Computed properties of Sn7Si5 (P3m1)

This crystal was modelled from Ge7Si5 (P3m1; itself made from Ge by substitution) by replacing Ge by Sn.

How was it computed?
GPAW relaxed the cell in PBEsol, with GPAW's PBE PAW data sets, plane waves to 550 eV, Gaussian smearing of 0.1 eV. A copy was also relaxed with the machine-learned potential SevenNet-l3i5.

Computing times, on virtual CPUs of a shared server
Method | k-points | One run
PBEsol (GPAW) | 8×8×2 | 2.3 min on 8 CPUs
SCAN (VASP) | 8×8×2 | not given
SevenNet-l3i5 | n/a | under 1 s on 1 CPU
One run is the wall time to compute the 12-atom cell from scratch, at fixed geometry with those k-points, plus any analysis of its bands, orbitals and charges, which differs between methods.

The density of states is a broadened average over interpolated bands, and can be 20% or more from the value at the Fermi level itself.

Where are the atoms?
{"space_group": "P3m1 (No. 156)", "abc_angstrom": [4.246, 4.246, 21.425], "angles": [90, 90, 120], "sites": [["Si", "1b", 0.3333, 0.6667, 0.9991], ["Si", "1a", 0, 0, 0.6693], ["Si", "1b", 0.3333, 0.6667, 0.6978], ["Si", "1b", 0.3333, 0.6667, 0.8086], ["Si", "1a", 0, 0, 0.9711], ["Sn", "1a", 0, 0, 0.1765], ["Sn", "1b", 0.3333, 0.6667, 0.1205], ["Sn", "1a", 0, 0, 0.3062], ["Sn", "1b", 0.3333, 0.6667, 0.3621], ["Sn", "1a", 0, 0, 0.548], ["Sn", "1b", 0.3333, 0.6667, 0.4918], ["Sn", "1a", 0, 0, 0.8489]]}

What does the calculation predict?
Method | Formation energy (eV/atom) | Volume per atom (Å³) | Bulk modulus (GPa) | Density of states within 0.4 eV of E_F (states/eV per atom)
PBEsol | 0.191 | 27.87 | n/a | 0.19
SevenNet-l3i5 | 0.172 | 28.93 | 53 | n/a

It has no band gap in PBEsol, and the states at the Fermi level are mainly Sn p, Si s and Si p.

What is known of its stability?
At 0 K, SevenNet-l3i5 finds no imaginary vibration in a supercell of 48 atoms. In PBEsol it is unstable against its elements.